K2TiTeO6 (Amm2)

K2TiTeO6 was derived from K2TiWO6 (Amm2; itself made from KNbO3 by substitution) by replacing W by Te.

How was it computed?
Structure relaxed by PBEsol in a DFT program. Relaxed separately: the machine-learned potential SevenNet-0.

Computing times, on virtual CPUs of a shared Intel Xeon (Granite Rapids) server
Method | k-points | One run
PBEsol | 4×8×8 | 2.4 min on 1 CPU
r2SCAN | 4×8×8 | 97 s on 1 CPU
SevenNet-0 | n/a | under 1 s on 1 CPU
One run is the wall time to compute the 10-atom cell from scratch, at fixed geometry with those k-points, plus any analysis of its bands, orbitals and charges, which differs between methods.

The density of states is a broadened average over interpolated bands, and can be 20% or more from the value at the Fermi level itself.

Where are the atoms?
The crystal is orthorhombic (Amm2). Its primitive cell in extended XYZ format, in Å:
10
Lattice="7.9069 0 0 0 2.7899 2.7966 0 -2.7899 2.7966" pbc="T T T"
O 0 1.397 1.521
O 0 -1.397 1.521
O 1.881 0 0.143
O 3.953 1.426 1.59
O 3.953 -1.426 1.59
O 6.026 0 0.143
K 2.098 0 2.897
K 5.809 0 2.897
Ti 3.953 0 5.567
Te 0 0 0.12

What is known of its stability?
At 0 K, SevenNet-0 finds no imaginary vibration in a supercell of 40 atoms.

What does the calculation predict?
Formation energy (eV/atom): PBEsol gives −1.886
Volume per atom (Å³): PBEsol gives 12.34, SevenNet-0 gives 12.92
Bulk modulus (GPa): SevenNet-0 gives 113
Density of states at E_F (states/eV per atom): PBEsol gives 0.10

It has no band gap in PBEsol, and the states at the Fermi level are mainly O p.